Relaxed structures: BiVO4

In BiVO4, a fraction x of the Bi atoms was replaced by Sb. Every composition used one cell of 24 atoms with 4 of these sites, and the atoms and the lattice relaxed.

BiVO4 (Pbcn), relaxed in HSE06 (VASP):
{"group": "Pbcn", "cell": {"a": 5.021, "b": 11.997, "c": 5.34}, "sites": [["Bi", "4c", 0, 0.1115, 0.75], ["O", "8d", 0.1456, 0.3085, 0.5458], ["O", "8d", 0.2433, 0.0348, 0.4132], ["V", "4c", 0, 0.3927, 0.75]]}

BiVO4 (Pbcn), relaxed in PBEsol (GPAW):
{"group": "Pbcn", "cell": {"a": 5.028, "b": 11.859, "c": 5.279}, "sites": [["Bi", "4c", 0, 0.1169, 0.75], ["O", "8d", 0.1493, 0.3065, 0.5453], ["O", "8d", 0.2452, 0.0333, 0.42], ["V", "4c", 0, 0.3947, 0.75]]}

BiVO4 (Pbcn), relaxed in r2SCAN (VASP):
{"group": "Pbcn", "cell": {"a": 5.031, "b": 11.964, "c": 5.301}, "sites": [["Bi", "4c", 0, 0.1167, 0.75], ["O", "8d", 0.1483, 0.307, 0.5435], ["O", "8d", 0.2452, 0.0341, 0.4166], ["V", "4c", 0, 0.3941, 0.75]]}

Bi3SbV4O16 (P2), relaxed in PBEsol (GPAW):
{"group": "P2", "cell": {"a": 5.015, "b": 11.867, "c": 5.276, "beta": 90.08}, "sites": [["Bi", "1b", 0, 0.1198, 0.5], ["Bi", "1c", 0.5, 0.3883, 0], ["Bi", "1d", 0.5, 0.6195, 0.5], ["O", "2e", 0.1457, 0.3034, 0.7062], ["O", "2e", 0.1509, 0.692, 0.2076], ["O", "2e", 0.2324, 0.0316, 0.8347], ["O", "2e", 0.2475, 0.9675, 0.3203], ["O", "2e", 0.2558, 0.4645, 0.3328], ["O", "2e", 0.2561, 0.533, 0.8303], ["O", "2e", 0.3466, 0.8067, 0.7002], ["O", "2e", 0.3594, 0.1896, 0.2091], ["Sb", "1a", 0, 0.8996, 0], ["V", "1a", 0, 0.6072, 0], ["V", "1b", 0, 0.393, 0.5], ["V", "1c", 0.5, 0.1027, 0], ["V", "1d", 0.5, 0.8934, 0.5]]}

BiSbV2O8 (Pnc2), relaxed in PBEsol (GPAW):
{"group": "Pnc2", "cell": {"a": 5.269, "b": 5.005, "c": 11.893}, "sites": [["Bi", "2b", 0.5, 0, 0.8782], ["O", "4c", 0.1657, 0.2318, 0.9684], ["O", "4c", 0.2112, 0.6428, 0.8118], ["O", "4c", 0.2986, 0.1502, 0.696], ["O", "4c", 0.3225, 0.7468, 0.5344], ["Sb", "2a", 0, 0, 0.0967], ["V", "2a", 0, 0, 0.3959], ["V", "2b", 0.5, 0, 0.6079]]}

BiSbV2O8 (Pnc2), relaxed in r2SCAN (VASP):
{"group": "Pnc2", "cell": {"a": 5.287, "b": 5.008, "c": 12.04}, "sites": [["Bi", "2b", 0.5, 0, 0.8752], ["O", "4c", 0.1626, 0.2306, 0.9678], ["O", "4c", 0.2139, 0.6419, 0.8141], ["O", "4c", 0.299, 0.1497, 0.6962], ["O", "4c", 0.3238, 0.7488, 0.5352], ["Sb", "2a", 0, 0, 0.0934], ["V", "2a", 0, 0, 0.3964], ["V", "2b", 0.5, 0, 0.6084]]}

BiSb3V4O16 (P2), unstable to distortion according to a learned potential, relaxed in PBEsol (GPAW) (doubtful: two programs disagree under PBEsol):
{"group": "P2", "cell": {"a": 4.998, "b": 11.824, "c": 5.256, "beta": 90.08}, "sites": [["Bi", "1d", 0.5, 0.6155, 0.5], ["O", "2e", 0.1393, 0.6905, 0.7873], ["O", "2e", 0.1499, 0.3025, 0.2965], ["O", "2e", 0.2325, 0.0322, 0.1717], ["O", "2e", 0.2349, 0.9689, 0.671], ["O", "2e", 0.2559, 0.4649, 0.6762], ["O", "2e", 0.2683, 0.5318, 0.164], ["O", "2e", 0.3533, 0.1901, 0.7909], ["O", "2e", 0.3584, 0.808, 0.2926], ["Sb", "1a", 0, 0.9025, 0], ["Sb", "1b", 0, 0.1086, 0.5], ["Sb", "1c", 0.5, 0.3999, 0], ["V", "1a", 0, 0.6053, 0], ["V", "1b", 0, 0.3888, 0.5], ["V", "1c", 0.5, 0.1069, 0], ["V", "1d", 0.5, 0.8949, 0.5]]}

BiSb3V4O16 (P2), unstable to distortion according to a learned potential, relaxed in r2SCAN (VASP) (doubtful: two programs disagree under PBEsol):
{"group": "P2", "cell": {"a": 4.994, "b": 12.037, "c": 5.279, "beta": 90.03}, "sites": [["Bi", "1c", 0.5, 0.3864, 0], ["O", "2e", 0.1369, 0.3116, 0.7162], ["O", "2e", 0.1493, 0.694, 0.2068], ["O", "2e", 0.2314, 0.9683, 0.3319], ["O", "2e", 0.2322, 0.0318, 0.8336], ["O", "2e", 0.2568, 0.5348, 0.8264], ["O", "2e", 0.2698, 0.4669, 0.3402], ["O", "2e", 0.355, 0.813, 0.7122], ["O", "2e", 0.3623, 0.1905, 0.21], ["Sb", "1a", 0, 0.8964, 0], ["Sb", "1b", 0, 0.0948, 0.5], ["Sb", "1d", 0.5, 0.5965, 0.5], ["V", "1a", 0, 0.6108, 0], ["V", "1b", 0, 0.3944, 0.5], ["V", "1c", 0.5, 0.106, 0], ["V", "1d", 0.5, 0.8931, 0.5]]}

SbVO4 (Pbcn), unstable to distortion according to a learned potential, relaxed in PBEsol (GPAW) (doubtful: two programs disagree under PBEsol):
{"group": "Pbcn", "cell": {"a": 4.993, "b": 11.844, "c": 5.247}, "sites": [["O", "8d", 0.1417, 0.3081, 0.5396], ["O", "8d", 0.2321, 0.0322, 0.4198], ["Sb", "4c", 0, 0.1006, 0.75], ["V", "4c", 0, 0.392, 0.75]]}

SbVO4 (Pbcn), unstable to distortion according to a learned potential, relaxed in r2SCAN (VASP) (doubtful: two programs disagree under PBEsol):
{"group": "Pbcn", "cell": {"a": 4.987, "b": 12.122, "c": 5.269}, "sites": [["O", "8d", 0.1391, 0.3118, 0.5359], ["O", "8d", 0.2302, 0.0323, 0.416], ["Sb", "4c", 0, 0.0964, 0.75], ["V", "4c", 0, 0.3923, 0.75]]}
